Relaxed structures: ZrOS

In ZrOS, every S atom was replaced by Se or Te. Each began in the structure of ZrOS, and the atoms and the lattice relaxed within its symmetry.

ZrOS (F-43m), unstable to distortion according to a learned potential, relaxed in r2SCAN (VASP):
{"group": "F-43m", "cell": {"a": 5.758}, "sites": [["O", "4c", 0.25, 0.25, 0.25], ["S", "4d", 0.25, 0.25, 0.75], ["Zr", "4a", 0, 0, 0]]}

ZrOSe (F-43m), unstable to distortion according to a learned potential, relaxed in r2SCAN (VASP):
{"group": "F-43m", "cell": {"a": 5.967}, "sites": [["O", "4c", 0.25, 0.25, 0.25], ["Se", "4d", 0.25, 0.25, 0.75], ["Zr", "4a", 0, 0, 0]]}

ZrOTe (F-43m), unstable to distortion according to a learned potential, relaxed in r2SCAN (VASP):
{"group": "F-43m", "cell": {"a": 6.364}, "sites": [["O", "4c", 0.25, 0.25, 0.25], ["Te", "4d", 0.25, 0.25, 0.75], ["Zr", "4a", 0, 0, 0]]}

ZrOSe (F-43m), held on the lattice of ZrOS, relaxed in r2SCAN (VASP):
{"group": "F-43m", "cell": {"a": 5.758}, "sites": [["O", "4c", 0.25, 0.25, 0.25], ["Se", "4d", 0.25, 0.25, 0.75], ["Zr", "4a", 0, 0, 0]]}
